OsFeP2 (Pmc21)

This crystal was modelled from RuFeP2 (Pmc21) by replacing Ru by Os.

Our DFT code relaxed the cell in r2SCAN, with our DFT code's soft PAW datasets, plane waves to 500 eV, Gaussian smearing of 0.1 eV. A copy was also relaxed with PBEsol (our DFT code) and the machine-learned potential SevenNet-0.

Computing times, on virtual CPUs of a shared AMD EPYC server
Method | k-points | One run
r2SCAN (our DFT code) | 11×6×7 | 1.8 min on 1 CPU
PBEsol (our DFT code) | 11×6×7 | 55 s on 1 CPU
MS-B86bl (VASP) | 11×6×7 | not given
HSE06 (our DFT code) | 9×5×6 | 1.8 min on 4 CPUs
SevenNet-0 | n/a | under 1 s on 1 CPU
PBEsol+DMFT (w2dynamics) | 12×6×6 | not given
One run is the wall time to compute the 8-atom cell from scratch, at fixed geometry with those k-points, plus any analysis of its bands, orbitals and charges, which differs between methods. DMFT's k-points and times are for primitive cells, which can have fewer atoms, and one run covers its bands and all the iterations of its loop.

The properties listed below are for a state with no moment on Fe. The formation energy's elemental references include orthorhombic P. The density of states is a broadened average over interpolated bands, and can be 20% or more from the value at the Fermi level itself.

Property | Method and value
Formation energy (eV/atom) | r2SCAN gives −0.335, PBEsol gives −0.532, SevenNet-0 gives −0.499
Volume per atom (Å³) | r2SCAN gives 12.41, PBEsol gives 12.21, SevenNet-0 gives 12.52
Bulk modulus (GPa) | r2SCAN gives 228, PBEsol gives 244, SevenNet-0 gives 217
Density of states within 0.4 eV of E_F (states/eV per atom) | r2SCAN gives 0.38, PBEsol gives 0.45
Shear modulus (GPa) | r2SCAN gives 129, PBEsol gives 127, SevenNet-0 gives 60

It has no band gap in r2SCAN, and the states at the Fermi level are mainly Fe d. Dynamical mean-field theory (PBEsol+DMFT in w2dynamics; U = 6.6 eV and J = 0.82 eV on Fe d; a static U of 2 eV on P p) describes the paramagnet at 600 K. Such results depend on U and J, and some true Mott insulators stay metals. The paramagnet is a Fermi liquid. It has a mass enhancement of 1.2 and no large unscreened d moment.

At 0 K, PBEsol finds no imaginary vibration at the zone centre, though SevenNet-0 finds a vibration that is very soft or unstable.

data_OsFeP2
_symmetry_space_group_name_H-M 'Pmc21'
_symmetry_Int_Tables_number 26
_cell_length_a 3.096
_cell_length_b 6.003
_cell_length_c 5.343
_cell_angle_alpha 90
_cell_angle_beta 90
_cell_angle_gamma 90
loop_
_atom_site_label
_atom_site_fract_x
_atom_site_fract_y
_atom_site_fract_z
P1 0 0.3003 0.3109
P2 0.5 0.1647 0.6865
Fe1 0 0.0237 0.0062
Os1 0.5 0.5682 0.4935